Relaxed structures: In2AlAs3

One point defect at a time was put into In2AlAs3: As vacancy (next to 2 Al and 2 In); Al-on-In antisite; As-on-In antisite. The perfect cell has 30 atoms. Its lattice was held, and the atoms relaxed.

A neutral As vacancy (next to 2 Al and 2 In) in In2AlAs3 (I-4m2), 30-atom cell, relaxed in PBE (VASP):
29
Lattice="0.9512 -2.859 -9.0392 -2.8537 8.5769 -3.0131 10.4955 -2.8589 -3.0131" pbc="T T T"
In 7.644 0.956 -13.559
As 5.555 1.852 -12.062
As 2.031 3.728 -11.913
Al 5.027 -0.231 -10.855
In 8.506 -1.912 -10.552
In 6.63 3.786 -10.541
In 1.386 1.627 -10.199
As 10.507 -2.905 -9.118
As -0.87 2.783 -9.099
As 4.572 4.693 -9.061
As 0.971 -2.75 -8.979
As 6.472 -1.018 -9.017
In 2.085 -0.472 -7.879
In 0.011 4.831 -7.66
Al 5.623 -2.892 -7.533
In 7.577 0.941 -7.537
Al 3.886 3.197 -7.224
As 3.86 -1.768 -6.165
As 5.557 1.845 -6.016
As 1.92 3.92 -5.968
As -1.897 5.72 -6.026
As 9.526 0.044 -5.947
Al 4.74 -0.07 -4.554
In 8.518 -1.95 -4.513
In 0.891 1.884 -4.52
Al 2.802 5.754 -4.485
In -0.902 7.575 -4.392
As 2.935 0.871 -3.071
As 6.492 -1.016 -3.013

A neutral Al-on-In antisite in In2AlAs3 (I-4m2), 30-atom cell, relaxed in PBE (VASP):
30
Lattice="0.9512 -2.859 -9.0392 -2.8537 8.5769 -3.0131 10.4955 -2.8589 -3.0131" pbc="T T T"
In 7.576 0.965 -13.542
As 5.552 1.847 -12.032
As 2.074 3.847 -12.029
In 8.546 -1.952 -10.562
In 6.628 3.806 -10.57
Al 4.759 -0.021 -10.52
In 1.042 1.886 -10.529
As 6.546 -1.023 -9.043
As 2.978 0.896 -8.956
As -0.941 2.862 -9.039
As 4.619 4.712 -9.039
As 1 -2.75 -8.943
Al 5.702 -2.847 -7.525
Al 1.981 -0.928 -7.533
In 7.565 0.929 -7.533
Al 3.811 2.837 -7.54
In 0.062 4.832 -7.55
As 3.873 -1.792 -6.11
As 0.105 -0.058 -6.123
As 5.579 1.882 -6.022
As 2.063 3.88 -6.049
As -1.911 5.745 -6.005
In 1.034 1.907 -4.566
In 8.538 -1.936 -4.495
Al 4.749 0.009 -4.545
Al 2.865 5.716 -4.52
In -0.884 7.669 -4.473
As 6.503 -1.012 -3.034
As 3.015 1.003 -3.013
As -0.942 2.832 -3.034

A neutral As-on-In antisite in In2AlAs3 (I-4m2), 30-atom cell, relaxed in PBE (VASP):
30
Lattice="0.9512 -2.859 -9.0392 -2.8537 8.5769 -3.0131 10.4955 -2.8589 -3.0131" pbc="T T T"
In 7.563 0.93 -13.552
As 5.561 1.851 -12.05
As 2.072 3.854 -12.044
In 8.515 -1.932 -10.552
Al 4.778 -0.008 -10.545
In 1.029 1.909 -10.537
In 6.608 3.783 -10.539
As 0.949 -2.835 -9.02
As 6.525 -1.005 -9.038
As 3.038 0.996 -9.027
As -0.948 2.86 -9.039
As 4.605 4.708 -9.039
Al 5.724 -2.86 -7.542
As 1.979 -0.929 -7.533
In 7.57 0.931 -7.533
Al 3.821 2.86 -7.523
In 0.065 4.806 -7.541
As 3.981 -1.836 -6.039
As 0.012 -0.02 -6.046
As 5.573 1.855 -6.027
As 2.066 3.873 -6.035
As -1.904 5.732 -6.015
In 8.508 -1.929 -4.526
Al 4.772 0.01 -4.521
In 1.038 1.922 -4.538
Al 2.864 5.716 -4.52
In -0.871 7.659 -4.501
As 6.512 -1.009 -3.016
As 3.024 1.006 -3.013
As -0.944 2.847 -3.024
